Relaxed structures: Ta3VSe8

Sheets with different numbers of (100) layers were taken from layered Ta3VSe8, stacked as in the bulk. Indices refer to the conventional cell of the ordered crystal (C2/m). Each sheet stands free in vacuum, and its atoms and in-plane lattice relaxed.

A sheet of Ta3VSe8 (C2/m), 1 layer, spin-polarized, relaxed in PBE+D3(BJ):
12
Lattice="3.4268 0 0 0 11.8206 0 0 0 16.4224" pbc="T T F"
Se 0 4.034 6.493
Se 1.713 1.036 6.585
Se 1.713 6.771 6.556
Se 0 9.784 6.611
Ta 0 0 8.211
Ta 1.713 3.198 8.203
V 0 5.91 8.211
Ta 1.713 8.622 8.219
Se 0 2.036 9.812
Se 1.713 10.784 9.837
Se 1.713 5.05 9.866
Se 0 7.787 9.929

A sheet of Ta3VSe8 (C2/m), 2 layers, relaxed in PBE+D3(BJ):
24
Lattice="3.413 0 0 0 11.7743 0 0 0 22.725" pbc="T T F"
Se 0 4.06 6.51
Se 1.707 6.773 6.532
Se 0 9.708 6.515
Se 1.707 1.018 6.657
Ta 1.707 3.234 8.222
V 0 6.017 8.217
Ta 1.707 8.634 8.22
Ta 0 11.587 8.192
Se 0 1.995 9.741
Se 1.707 5.075 9.863
Se 0 7.795 9.941
Se 1.707 10.722 9.896
Se 0 0.109 12.829
Se 1.707 3.036 12.784
Se 0 5.756 12.862
Se 1.707 8.836 12.983
Ta 0 2.196 14.505
V 1.707 4.814 14.508
Ta 0 7.596 14.503
Ta 1.707 11.018 14.533
Se 0 9.813 16.068
Se 1.707 1.123 16.21
Se 0 4.057 16.193
Se 1.707 6.77 16.215
